Relaxed structures: WVS4

In WVS4, one S atom in 16 (next to 3 W) was replaced by As or I. All runs used one cell of 24 atoms, in which the atoms and the lattice relaxed.

As substituting for S (next to 3 W) in WVS4 (P-6m2), 1 in 16, spin-polarized, relaxed in PBE+D3(BJ) (VASP):
{"group": "P3m1", "cell": {"a": 6.318, "c": 11.704}, "sites": [["As", "1a", 0, 0, 0.8482], ["S", "1a", 0, 0, 0.1326], ["S", "1b", "1/3", "2/3", 0.3758], ["S", "1b", "1/3", "2/3", 0.6273], ["S", "3d", 0.0014, 0.5007, 0.1347], ["S", "3d", 0.3312, 0.1656, 0.6267], ["S", "3d", 0.3346, 0.1673, 0.3753], ["S", "3d", 0.5001, 0.0003, 0.8669], ["V", "1a", 0, 0, 0.499], ["V", "3d", 0.0001, 0.5, 0.5017], ["W", "1b", "1/3", "2/3", 0.0006], ["W", "3d", 0.3341, 0.167, 0.0002]]}

I substituting for S (next to 3 W) in WVS4 (P-6m2), 1 in 16, spin-polarized, relaxed in PBE+D3(BJ) (VASP):
{"group": "P3m1", "cell": {"a": 6.315, "c": 11.949}, "sites": [["I", "1a", 0, 0, 0.8361], ["S", "1a", 0, 0, 0.1342], ["S", "1b", "1/3", "2/3", 0.3739], ["S", "1b", "1/3", "2/3", 0.6222], ["S", "3d", 0.0004, 0.5002, 0.8737], ["S", "3d", 0.3335, 0.1667, 0.3752], ["S", "3d", 0.3354, 0.1677, 0.6197], ["S", "3d", 0.5005, 0.0009, 0.1385], ["V", "1a", 0, 0, 0.4973], ["V", "3d", 0.0034, 0.5017, 0.4973], ["W", "1b", "1/3", "2/3", 0.0058], ["W", "3d", 0.3377, 0.1688, 0.0057]]}
